Relaxed structures: FePt

In FePt, every Fe atom was replaced by Ni or Zn. Each began in the structure of FePt, and the atoms and the lattice relaxed within its symmetry.

NiPt (P4/mmm), spin-polarized, relaxed in PBE (VASP):
{"group": "P4/mmm", "cell": {"a": 2.715, "c": 3.632}, "sites": [["Ni", "1a", 0, 0, 0], ["Pt", "1d", 0.5, 0.5, 0.5]]}

NiPt (P4/mmm), spin-polarized, relaxed in SCAN (VASP):
{"group": "P4/mmm", "cell": {"a": 2.666, "c": 3.583}, "sites": [["Ni", "1a", 0, 0, 0], ["Pt", "1d", 0.5, 0.5, 0.5]]}

ZnPt (P4/mmm), relaxed in SCAN (VASP):
{"group": "P4/mmm", "cell": {"a": 2.796, "c": 3.525}, "sites": [["Pt", "1d", 0.5, 0.5, 0.5], ["Zn", "1a", 0, 0, 0]]}

ZnPt (P4/mmm), held on the lattice of FePt, relaxed in PBE (VASP):
{"group": "P4/mmm", "cell": {"a": 2.726, "c": 3.767}, "sites": [["Pt", "1d", 0.5, 0.5, 0.5], ["Zn", "1a", 0, 0, 0]]}

ZnPt (P4/mmm), held on the lattice of FePt, relaxed in LDA (GPAW):
{"group": "P4/mmm", "cell": {"a": 2.653, "c": 3.69}, "sites": [["Pt", "1d", 0.5, 0.5, 0.5], ["Zn", "1a", 0, 0, 0]]}

ZnPt (P4/mmm), held on the lattice of FePt, relaxed in SCAN (VASP):
{"group": "P4/mmm", "cell": {"a": 2.693, "c": 3.714}, "sites": [["Pt", "1d", 0.5, 0.5, 0.5], ["Zn", "1a", 0, 0, 0]]}
